Relaxed structures: AlB5P6

In AlB5P6, every Al atom was replaced by Sc or In. Each began in the structure of AlB5P6, and the atoms and the lattice relaxed within its symmetry.

ScB5P6 (P-62m), held on the lattice of AlB5P6, relaxed in PBE+D3(BJ) (VASP):
{"group": "P-62m", "cell": {"a": 5.758, "c": 6.805}, "sites": [["B", "1a", 0, 0, 0], ["B", "2c", "1/3", "2/3", 0], ["B", "2d", "1/3", "2/3", 0.5], ["P", "3f", 0, 0.6663, 0], ["P", "3g", 0, 0.3999, 0.5], ["Sc", "1b", 0, 0, 0.5]]}
